Relaxed structures: Cr3GaN

In Cr3GaN, every Cr atom was replaced by Mn or W. Each began in the structure of Cr3GaN, and the atoms and the lattice relaxed within its symmetry.

Cr3GaN (Pm-3m), relaxed in PBEsol (Quantum ESPRESSO):
{"group": "Pm-3m", "cell": {"a": 3.779}, "sites": [["Cr", "3c", 0, 0.5, 0.5], ["Ga", "1a", 0, 0, 0], ["N", "1b", 0.5, 0.5, 0.5]]}

W3GaN (Pm-3m), relaxed in PBEsol (Quantum ESPRESSO):
{"group": "Pm-3m", "cell": {"a": 4.081}, "sites": [["Ga", "1a", 0, 0, 0], ["N", "1b", 0.5, 0.5, 0.5], ["W", "3c", 0, 0.5, 0.5]]}

W3GaN (Pm-3m), held on the lattice of Cr3GaN, relaxed in PBEsol (Quantum ESPRESSO):
{"group": "Pm-3m", "cell": {"a": 3.779}, "sites": [["Ga", "1a", 0, 0, 0], ["N", "1b", 0.5, 0.5, 0.5], ["W", "3c", 0, 0.5, 0.5]]}
